Relaxed structures: Sn4S7Se

In Sn4S7Se, one S atom in 14 (site 4 of 7) was replaced by Br or Te. All runs used one cell of 24 atoms, in which the atoms and the lattice relaxed.

Sn4S7Se (P1), relaxed in PBE+D3(BJ) (VASP):
24
Lattice="1.5801 -3.6913 -6.1915 -1.5809 -3.6915 6.1914 -12.0863 1.8444 0.2086" pbc="T T T"
S -0.417 -3.691 -4.501
Sn -4.844 -1.847 -4.538
S -3.679 -3.693 -3.146
Sn 0.747 -1.845 -3.096
S -6.787 -1.847 -2.825
S -10.184 -1.847 -1.496
S -1.216 -5.536 -1.411
Sn -5.617 -3.693 -1.435
S -1.216 -1.845 -1.411
Sn -5.616 -0.001 -1.435
S -4.464 -5.538 -0.037
Sn -0.051 -3.691 -0.022
S -4.464 -1.847 -0.037
S -7.581 -3.693 0.252
S -7.58 -0.001 0.252
Se -10.813 -3.692 1.628
Se -10.813 -0.001 1.629
S -1.998 -3.691 1.69
Sn -6.424 -1.847 1.654
S -5.259 -3.693 3.045
Sn -0.833 -1.845 3.096
S -8.367 -1.847 3.366
S -11.765 -1.847 4.695
Sn -1.631 -3.691 6.169

Br substituting for S (site 4 of 7) in Sn4S7Se (P1), 1 in 14, relaxed in PBE+D3(BJ) (VASP):
24
Lattice="1.5749 -3.724 -6.2168 -1.5721 -3.7178 6.2137 -12.2515 1.8651 0.155" pbc="T T T"
S -0.374 -3.735 -4.508
Sn -5.07 -1.86 -4.52
S -3.798 -3.696 -3.18
Sn 0.777 -1.861 -3.108
Sn -11.441 -3.719 -2.948
S -7.037 -1.858 -2.882
S -10.313 -1.848 -1.556
Sn -5.802 -3.643 -1.528
Sn -5.804 -0.075 -1.528
S -1.171 -5.588 -1.427
S -1.188 -1.856 -1.416
S -4.57 -1.857 -0.099
Br -4.334 -5.58 -0.014
Sn -0.029 -3.72 -0.033
S -7.683 -3.725 0.231
S -7.683 0.012 0.23
Se -10.946 -3.708 1.562
Sn -6.496 -1.856 1.648
Se -10.931 -0.004 1.557
S -1.956 -3.708 1.711
S -5.374 -3.742 3.037
S -8.471 -1.857 3.383
S -11.883 -1.863 4.656
Sn -1.586 -3.72 6.187

Te substituting for S (site 4 of 7) in Sn4S7Se (P1), 1 in 14, relaxed in PBE+D3(BJ) (VASP):
24
Lattice="1.5938 -3.7188 -6.2373 -1.5957 -3.7188 6.2368 -12.2509 1.8562 0.196" pbc="T T T"
Sn -5.001 -1.862 -4.578
S -0.354 -3.741 -4.508
S -3.841 -3.717 -3.195
Sn 0.788 -1.859 -3.108
Sn -11.407 -3.721 -2.901
S -6.942 -1.861 -2.869
Sn -5.776 -3.705 -1.48
S -10.305 -1.846 -1.506
Sn -5.772 -0.019 -1.48
S -1.15 -5.577 -1.433
S -1.18 -1.859 -1.414
S -4.63 -1.863 -0.07
Te -4.234 -5.58 0.036
Sn -0.016 -3.714 -0.019
S -7.74 -3.718 0.235
S -7.734 -0.004 0.234
Se -10.962 -3.721 1.626
Sn -6.576 -1.861 1.644
Se -10.932 -0.003 1.614
S -1.948 -3.695 1.729
S -5.435 -3.725 3.041
S -8.531 -1.862 3.366
S -11.899 -1.878 4.731
Sn -1.61 -3.722 6.218
